Relaxed structures: FeGa3

The amount of Cu in FeGa3 was varied, by putting it in place of one Fe atom in cells of 32 and 16 atoms. In each cell the atoms and the lattice relaxed.

FeGa3 (P42/mnm), relaxed in PBE (GPAW):
{"group": "P4_2/mnm", "cell": {"a": 6.281, "c": 6.581}, "sites": [["Fe", "4f", 0.1565, 0.8435, 0.5], ["Ga", "4c", 0, 0.5, 0], ["Ga", "8j", 0.156, 0.156, 0.2629]]}

Cu substituting for Fe in FeGa3 (P42/mnm), 12.5% Cu, spin-polarized, relaxed in PBE (GPAW):
{"group": "Imm2", "cell": {"a": 8.944, "b": 13.145, "c": 8.904}, "sites": [["Cu", "2b", 0, 0.5, 0.8412], ["Fe", "2a", 0, 0, 0.1528], ["Fe", "2a", 0, 0, 0.8407], ["Fe", "2b", 0, 0.5, 0.1498], ["Fe", "8e", 0.1563, 0.2497, 0.4973], ["Ga", "4c", 0.2386, 0, 0.2611], ["Ga", "4c", 0.2498, 0, 0.7478], ["Ga", "4d", 0, 0.1305, 0.6524], ["Ga", "4d", 0, 0.1353, 0.3381], ["Ga", "4d", 0, 0.3675, 0.6492], ["Ga", "4d", 0, 0.3715, 0.3445], ["Ga", "8e", 0.1545, 0.3767, 0.0095], ["Ga", "8e", 0.1567, 0.1179, 0.9985], ["Ga", "8e", 0.2424, 0.2526, 0.7519]]}
